Relaxed structures: PtAg2Cu3

In PtAg2Cu3, one Ag atom in 12 was replaced by Li, Zn or Cd. All runs used one cell of 36 atoms, in which the atoms and the lattice relaxed.

PtAg2Cu3 (Pmmm), relaxed in r2SCAN:
{"group": "Pmmm", "cell": {"a": 2.756, "b": 3.729, "c": 8.256}, "sites": [["Ag", "2q", 0, 0, 0.1863], ["Cu", "1c", 0, 0, 0.5], ["Cu", "2t", 0.5, 0.5, 0.3523], ["Pt", "1f", 0.5, 0.5, 0]]}

PtAg2Cu3 (Pmmm), relaxed in PBEsol:
{"group": "Pmmm", "cell": {"a": 2.743, "b": 3.689, "c": 8.204}, "sites": [["Ag", "2q", 0, 0, 0.1857], ["Cu", "1c", 0, 0, 0.5], ["Cu", "2t", 0.5, 0.5, 0.3513], ["Pt", "1f", 0.5, 0.5, 0]]}

PtAg2Cu3 (Pmmm), relaxed in r2SCAN+D3(BJ):
{"group": "Pmmm", "cell": {"a": 2.738, "b": 3.693, "c": 8.21}, "sites": [["Ag", "2q", 0, 0, 0.1869], ["Cu", "1c", 0, 0, 0.5], ["Cu", "2t", 0.5, 0.5, 0.3525], ["Pt", "1f", 0.5, 0.5, 0]]}

PtAg2Cu3 (Pmmm), relaxed in HSE06:
{"group": "Pmmm", "cell": {"a": 2.777, "b": 3.838, "c": 8.181}, "sites": [["Ag", "2q", 0, 0, 0.1817], ["Cu", "1c", 0, 0, 0.5], ["Cu", "2t", 0.5, 0.5, 0.3472], ["Pt", "1f", 0.5, 0.5, 0]]}

PtAg2Cu3 (Pmmm), relaxed in HISS:
{"group": "Pmmm", "cell": {"a": 2.775, "b": 3.848, "c": 8.161}, "sites": [["Ag", "2q", 0, 0, 0.1811], ["Cu", "1c", 0, 0, 0.5], ["Cu", "2t", 0.5, 0.5, 0.3467], ["Pt", "1f", 0.5, 0.5, 0]]}

Li substituting for Ag in PtAg2Cu3 (Pmmm), 1 in 12, relaxed in r2SCAN:
{"group": "Amm2", "cell": {"a": 8.212, "b": 7.514, "c": 16.357}, "sites": [["Ag", "2a", 0, 0, 0.0924], ["Ag", "2a", 0, 0, 0.5933], ["Ag", "2a", 0, 0, 0.9073], ["Ag", "4c", 0.3284, 0, 0.4055], ["Ag", "4c", 0.3323, 0, 0.5925], ["Ag", "4c", 0.3332, 0, 0.0913], ["Ag", "4c", 0.3333, 0, 0.9068], ["Cu", "2a", 0, 0, 0.2539], ["Cu", "2a", 0, 0, 0.7505], ["Cu", "4c", 0.3311, 0, 0.249], ["Cu", "4c", 0.3346, 0, 0.7497], ["Cu", "4e", 0.5, 0.2486, 0.3239], ["Cu", "4e", 0.5, 0.2493, 0.175], ["Cu", "8f", 0.1631, 0.2476, 0.3255], ["Cu", "8f", 0.1659, 0.2494, 0.1767], ["Li", "2a", 0, 0, 0.4191], ["Pt", "4e", 0.5, 0.2468, 0.4985], ["Pt", "8f", 0.1648, 0.2466, 0.4975]]}

Li substituting for Ag in PtAg2Cu3 (Pmmm), 1 in 12, relaxed in PBEsol:
{"group": "Amm2", "cell": {"a": 8.169, "b": 7.442, "c": 16.251}, "sites": [["Ag", "2a", 0, 0, 0.092], ["Ag", "2a", 0, 0, 0.5929], ["Ag", "2a", 0, 0, 0.9078], ["Ag", "4c", 0.3285, 0, 0.4059], ["Ag", "4c", 0.3324, 0, 0.5923], ["Ag", "4c", 0.3332, 0, 0.9073], ["Ag", "4c", 0.3333, 0, 0.091], ["Cu", "2a", 0, 0, 0.2536], ["Cu", "2a", 0, 0, 0.7506], ["Cu", "4c", 0.3313, 0, 0.2491], ["Cu", "4c", 0.3344, 0, 0.7499], ["Cu", "4e", 0.5, 0.2487, 0.3245], ["Cu", "4e", 0.5, 0.2493, 0.1746], ["Cu", "8f", 0.1633, 0.248, 0.3259], ["Cu", "8f", 0.1659, 0.2494, 0.176], ["Li", "2a", 0, 0, 0.4176], ["Pt", "4e", 0.5, 0.2467, 0.4986], ["Pt", "8f", 0.1649, 0.2466, 0.4978]]}

Li substituting for Ag in PtAg2Cu3 (Pmmm), 1 in 12, relaxed in r2SCAN+D3(BJ):
{"group": "Amm2", "cell": {"a": 8.161, "b": 7.432, "c": 16.276}, "sites": [["Ag", "2a", 0, 0, 0.0926], ["Ag", "2a", 0, 0, 0.5937], ["Ag", "2a", 0, 0, 0.9072], ["Ag", "4c", 0.3284, 0, 0.405], ["Ag", "4c", 0.3323, 0, 0.5929], ["Ag", "4c", 0.3331, 0, 0.0913], ["Ag", "4c", 0.3332, 0, 0.9066], ["Cu", "2a", 0, 0, 0.2541], ["Cu", "2a", 0, 0, 0.7507], ["Cu", "4c", 0.3315, 0, 0.2489], ["Cu", "4c", 0.3342, 0, 0.7499], ["Cu", "4e", 0.5, 0.2487, 0.3237], ["Cu", "4e", 0.5, 0.2493, 0.1751], ["Cu", "8f", 0.1627, 0.2473, 0.3256], ["Cu", "8f", 0.1659, 0.2492, 0.1769], ["Li", "2a", 0, 0, 0.4183], ["Pt", "4e", 0.5, 0.2464, 0.4984], ["Pt", "8f", 0.1647, 0.2459, 0.4975]]}

Li substituting for Ag in PtAg2Cu3 (Pmmm), 1 in 12, relaxed in HSE06:
{"group": "Amm2", "cell": {"a": 8.277, "b": 7.694, "c": 16.292}, "sites": [["Ag", "2a", 0, 0, 0.0906], ["Ag", "2a", 0, 0, 0.5915], ["Ag", "2a", 0, 0, 0.9094], ["Ag", "4c", 0.3284, 0, 0.4076], ["Ag", "4c", 0.3324, 0, 0.5903], ["Ag", "4c", 0.3332, 0, 0.9088], ["Ag", "4c", 0.3335, 0, 0.0893], ["Cu", "2a", 0, 0, 0.2538], ["Cu", "2a", 0, 0, 0.7507], ["Cu", "4c", 0.331, 0, 0.249], ["Cu", "4c", 0.3348, 0, 0.7495], ["Cu", "4e", 0.5, 0.2485, 0.326], ["Cu", "4e", 0.5, 0.2495, 0.1726], ["Cu", "8f", 0.1637, 0.2481, 0.3274], ["Cu", "8f", 0.166, 0.2494, 0.1743], ["Li", "2a", 0, 0, 0.4222], ["Pt", "4e", 0.5, 0.2471, 0.4984], ["Pt", "8f", 0.1649, 0.247, 0.4979]]}

Li substituting for Ag in PtAg2Cu3 (Pmmm), 1 in 12, relaxed in HISS:
{"group": "Amm2", "cell": {"a": 8.269, "b": 7.713, "c": 16.262}, "sites": [["Ag", "2a", 0, 0, 0.0902], ["Ag", "2a", 0, 0, 0.4085], ["Ag", "2a", 0, 0, 0.9096], ["Ag", "4c", 0.3286, 0, 0.5922], ["Ag", "4c", 0.3324, 0, 0.41], ["Ag", "4c", 0.3332, 0, 0.091], ["Ag", "4c", 0.3335, 0, 0.9109], ["Cu", "2a", 0, 0, 0.2491], ["Cu", "2a", 0, 0, 0.7462], ["Cu", "4c", 0.331, 0, 0.7511], ["Cu", "4c", 0.3349, 0, 0.2505], ["Cu", "4e", 0.5, 0.2485, 0.6738], ["Cu", "4e", 0.5, 0.2496, 0.8277], ["Cu", "8f", 0.164, 0.2483, 0.6724], ["Cu", "8f", 0.1661, 0.2494, 0.8259], ["Li", "2a", 0, 0, 0.5773], ["Pt", "4e", 0.5, 0.2471, 0.5016], ["Pt", "8f", 0.1649, 0.247, 0.502]]}

Zn substituting for Ag in PtAg2Cu3 (Pmmm), 1 in 12, relaxed in r2SCAN:
{"group": "Amm2", "cell": {"a": 8.289, "b": 7.396, "c": 16.488}, "sites": [["Ag", "2a", 0, 0, 0.092], ["Ag", "2a", 0, 0, 0.5959], ["Ag", "2a", 0, 0, 0.9081], ["Ag", "4c", 0.3316, 0, 0.0906], ["Ag", "4c", 0.3327, 0, 0.5939], ["Ag", "4c", 0.3331, 0, 0.907], ["Ag", "4c", 0.3332, 0, 0.4041], ["Cu", "2a", 0, 0, 0.2542], ["Cu", "2a", 0, 0, 0.7517], ["Cu", "4c", 0.3315, 0, 0.7505], ["Cu", "4c", 0.334, 0, 0.248], ["Cu", "4e", 0.5, 0.2488, 0.8227], ["Cu", "4e", 0.5, 0.2492, 0.175], ["Cu", "8f", 0.1619, 0.2459, 0.3259], ["Cu", "8f", 0.166, 0.2482, 0.1776], ["Pt", "4e", 0.5, 0.2473, 0.4993], ["Pt", "8f", 0.1649, 0.2422, 0.4969], ["Zn", "2a", 0, 0, 0.4143]]}

Zn substituting for Ag in PtAg2Cu3 (Pmmm), 1 in 12, relaxed in PBEsol:
{"group": "Amm2", "cell": {"a": 8.238, "b": 7.338, "c": 16.369}, "sites": [["Ag", "2a", 0, 0, 0.0916], ["Ag", "2a", 0, 0, 0.4046], ["Ag", "2a", 0, 0, 0.9083], ["Ag", "4c", 0.3319, 0, 0.9095], ["Ag", "4c", 0.3329, 0, 0.4064], ["Ag", "4c", 0.3329, 0, 0.5953], ["Ag", "4c", 0.333, 0, 0.0926], ["Cu", "2a", 0, 0, 0.2484], ["Cu", "2a", 0, 0, 0.7463], ["Cu", "4c", 0.3318, 0, 0.2495], ["Cu", "4c", 0.3339, 0, 0.7518], ["Cu", "4e", 0.5, 0.2489, 0.1764], ["Cu", "4e", 0.5, 0.2491, 0.8254], ["Cu", "8f", 0.1625, 0.2465, 0.6739], ["Cu", "8f", 0.1661, 0.2483, 0.8233], ["Pt", "4e", 0.5, 0.2472, 0.5007], ["Pt", "8f", 0.1651, 0.2428, 0.5026], ["Zn", "2a", 0, 0, 0.5865]]}

Zn substituting for Ag in PtAg2Cu3 (Pmmm), 1 in 12, relaxed in r2SCAN+D3(BJ):
{"group": "Amm2", "cell": {"a": 8.238, "b": 7.322, "c": 16.397}, "sites": [["Ag", "2a", 0, 0, 0.0923], ["Ag", "2a", 0, 0, 0.5962], ["Ag", "2a", 0, 0, 0.9079], ["Ag", "4c", 0.3316, 0, 0.0908], ["Ag", "4c", 0.3328, 0, 0.5943], ["Ag", "4c", 0.333, 0, 0.9068], ["Ag", "4c", 0.3332, 0, 0.4038], ["Cu", "2a", 0, 0, 0.254], ["Cu", "2a", 0, 0, 0.7517], ["Cu", "4c", 0.3315, 0, 0.7506], ["Cu", "4c", 0.334, 0, 0.248], ["Cu", "4e", 0.5, 0.2486, 0.8227], ["Cu", "4e", 0.5, 0.2492, 0.1751], ["Cu", "8f", 0.162, 0.2459, 0.3258], ["Cu", "8f", 0.1662, 0.2482, 0.1775], ["Pt", "4e", 0.5, 0.2471, 0.4993], ["Pt", "8f", 0.1649, 0.2421, 0.4971], ["Zn", "2a", 0, 0, 0.4133]]}

Zn substituting for Ag in PtAg2Cu3 (Pmmm), 1 in 12, relaxed in HSE06:
{"group": "Amm2", "cell": {"a": 8.332, "b": 7.64, "c": 16.332}, "sites": [["Ag", "2a", 0, 0, 0.0906], ["Ag", "2a", 0, 0, 0.594], ["Ag", "2a", 0, 0, 0.9103], ["Ag", "4c", 0.3322, 0, 0.0886], ["Ag", "4c", 0.3326, 0, 0.4067], ["Ag", "4c", 0.3328, 0, 0.9088], ["Ag", "4c", 0.3331, 0, 0.5911], ["Cu", "2a", 0, 0, 0.2547], ["Cu", "2a", 0, 0, 0.7518], ["Cu", "4c", 0.3321, 0, 0.7501], ["Cu", "4c", 0.3335, 0, 0.2481], ["Cu", "4e", 0.5, 0.2493, 0.8254], ["Cu", "4e", 0.5, 0.2493, 0.1725], ["Cu", "8f", 0.1623, 0.2463, 0.3278], ["Cu", "8f", 0.1665, 0.2486, 0.1746], ["Pt", "4e", 0.5, 0.2482, 0.499], ["Pt", "8f", 0.165, 0.2437, 0.4974], ["Zn", "2a", 0, 0, 0.4191]]}

Zn substituting for Ag in PtAg2Cu3 (Pmmm), 1 in 12, relaxed in HISS:
{"group": "Amm2", "cell": {"a": 8.325, "b": 7.654, "c": 16.299}, "sites": [["Ag", "2a", 0, 0, 0.0904], ["Ag", "2a", 0, 0, 0.594], ["Ag", "2a", 0, 0, 0.9106], ["Ag", "4c", 0.3321, 0, 0.0882], ["Ag", "4c", 0.3326, 0, 0.4068], ["Ag", "4c", 0.3327, 0, 0.909], ["Ag", "4c", 0.3331, 0, 0.5908], ["Cu", "2a", 0, 0, 0.2548], ["Cu", "2a", 0, 0, 0.7519], ["Cu", "4c", 0.3319, 0, 0.75], ["Cu", "4c", 0.3335, 0, 0.248], ["Cu", "4e", 0.5, 0.2492, 0.8255], ["Cu", "4e", 0.5, 0.2493, 0.1722], ["Cu", "8f", 0.162, 0.2461, 0.3281], ["Cu", "8f", 0.1665, 0.2485, 0.1744], ["Pt", "4e", 0.5, 0.2482, 0.4989], ["Pt", "8f", 0.1649, 0.2433, 0.4974], ["Zn", "2a", 0, 0, 0.4199]]}

Cd substituting for Ag in PtAg2Cu3 (Pmmm), 1 in 12, relaxed in r2SCAN:
{"group": "Amm2", "cell": {"a": 8.309, "b": 7.423, "c": 16.576}, "sites": [["Ag", "2a", 0, 0, 0.0933], ["Ag", "2a", 0, 0, 0.5942], ["Ag", "2a", 0, 0, 0.9068], ["Ag", "4c", 0.3334, 0, 0.593], ["Ag", "4c", 0.3337, 0, 0.0936], ["Ag", "4c", 0.3338, 0, 0.9066], ["Ag", "4c", 0.3346, 0, 0.4066], ["Cd", "2a", 0, 0, 0.4101], ["Cu", "2a", 0, 0, 0.2502], ["Cu", "2a", 0, 0, 0.7502], ["Cu", "4c", 0.3334, 0, 0.25], ["Cu", "4c", 0.3341, 0, 0.7496], ["Cu", "4e", 0.5, 0.2497, 0.8234], ["Cu", "4e", 0.5, 0.2498, 0.6762], ["Cu", "8f", 0.1667, 0.2499, 0.1761], ["Cu", "8f", 0.1681, 0.2485, 0.823], ["Pt", "4e", 0.5, 0.2494, 0.0001], ["Pt", "8f", 0.1674, 0.2491, 0.0001]]}

Cd substituting for Ag in PtAg2Cu3 (Pmmm), 1 in 12, relaxed in PBEsol:
{"group": "Amm2", "cell": {"a": 8.262, "b": 7.359, "c": 16.454}, "sites": [["Ag", "2a", 0, 0, 0.0929], ["Ag", "2a", 0, 0, 0.5937], ["Ag", "2a", 0, 0, 0.9071], ["Ag", "4c", 0.3334, 0, 0.5927], ["Ag", "4c", 0.3337, 0, 0.0934], ["Ag", "4c", 0.3338, 0, 0.907], ["Ag", "4c", 0.3345, 0, 0.4071], ["Cd", "2a", 0, 0, 0.4097], ["Cu", "2a", 0, 0, 0.2499], ["Cu", "2a", 0, 0, 0.7501], ["Cu", "4c", 0.3335, 0, 0.25], ["Cu", "4c", 0.3344, 0, 0.7496], ["Cu", "4e", 0.5, 0.2498, 0.6756], ["Cu", "4e", 0.5, 0.2498, 0.8241], ["Cu", "8f", 0.1667, 0.25, 0.6755], ["Cu", "8f", 0.1683, 0.2483, 0.8235], ["Pt", "4e", 0.5, 0.2494, 0.0002], ["Pt", "8f", 0.1675, 0.249, 0.0002]]}

Cd substituting for Ag in PtAg2Cu3 (Pmmm), 1 in 12, relaxed in r2SCAN+D3(BJ):
{"group": "Amm2", "cell": {"a": 8.257, "b": 7.345, "c": 16.494}, "sites": [["Ag", "2a", 0, 0, 0.0937], ["Ag", "2a", 0, 0, 0.5944], ["Ag", "2a", 0, 0, 0.9064], ["Ag", "4c", 0.3333, 0, 0.5933], ["Ag", "4c", 0.3337, 0, 0.094], ["Ag", "4c", 0.3338, 0, 0.9062], ["Ag", "4c", 0.3345, 0, 0.4064], ["Cd", "2a", 0, 0, 0.4095], ["Cu", "2a", 0, 0, 0.2502], ["Cu", "2a", 0, 0, 0.7501], ["Cu", "4c", 0.3335, 0, 0.25], ["Cu", "4c", 0.3342, 0, 0.7496], ["Cu", "4e", 0.5, 0.2497, 0.6762], ["Cu", "4e", 0.5, 0.2498, 0.8233], ["Cu", "8f", 0.1668, 0.25, 0.1762], ["Cu", "8f", 0.168, 0.2486, 0.823], ["Pt", "4e", 0.5, 0.2494, 0.0001], ["Pt", "8f", 0.1674, 0.249, 0.0001]]}

Cd substituting for Ag in PtAg2Cu3 (Pmmm), 1 in 12, relaxed in HSE06:
{"group": "Amm2", "cell": {"a": 8.351, "b": 7.688, "c": 16.372}, "sites": [["Ag", "2a", 0, 0, 0.0906], ["Ag", "2a", 0, 0, 0.5926], ["Ag", "2a", 0, 0, 0.9095], ["Ag", "4c", 0.3334, 0, 0.5907], ["Ag", "4c", 0.3335, 0, 0.0909], ["Ag", "4c", 0.3337, 0, 0.9091], ["Ag", "4c", 0.3349, 0, 0.4088], ["Cd", "2a", 0, 0, 0.4125], ["Cu", "2a", 0, 0, 0.25], ["Cu", "2a", 0, 0, 0.7508], ["Cu", "4c", 0.3331, 0, 0.2498], ["Cu", "4c", 0.3338, 0, 0.7497], ["Cu", "4e", 0.5, 0.2494, 0.8261], ["Cu", "4e", 0.5, 0.2498, 0.6734], ["Cu", "8f", 0.1669, 0.2496, 0.1735], ["Cu", "8f", 0.168, 0.2484, 0.8258], ["Pt", "4e", 0.5, 0.2496, 0.0001], ["Pt", "8f", 0.1673, 0.2499, 0.4999]]}

Cd substituting for Ag in PtAg2Cu3 (Pmmm), 1 in 12, relaxed in HISS:
{"group": "Amm2", "cell": {"a": 8.343, "b": 7.704, "c": 16.337}, "sites": [["Ag", "2a", 0, 0, 0.0902], ["Ag", "2a", 0, 0, 0.4074], ["Ag", "2a", 0, 0, 0.9096], ["Ag", "4c", 0.3334, 0, 0.4095], ["Ag", "4c", 0.3335, 0, 0.9095], ["Ag", "4c", 0.3336, 0, 0.0907], ["Ag", "4c", 0.3349, 0, 0.591], ["Cd", "2a", 0, 0, 0.587], ["Cu", "2a", 0, 0, 0.2491], ["Cu", "2a", 0, 0, 0.7498], ["Cu", "4c", 0.3331, 0, 0.7503], ["Cu", "4c", 0.3335, 0, 0.2502], ["Cu", "4e", 0.5, 0.2493, 0.1737], ["Cu", "4e", 0.5, 0.2499, 0.3269], ["Cu", "8f", 0.167, 0.2495, 0.8267], ["Cu", "8f", 0.1677, 0.2486, 0.1739], ["Pt", "4e", 0.5, 0.2497, 0], ["Pt", "8f", 0.1672, 0.2496, 0.5002]]}
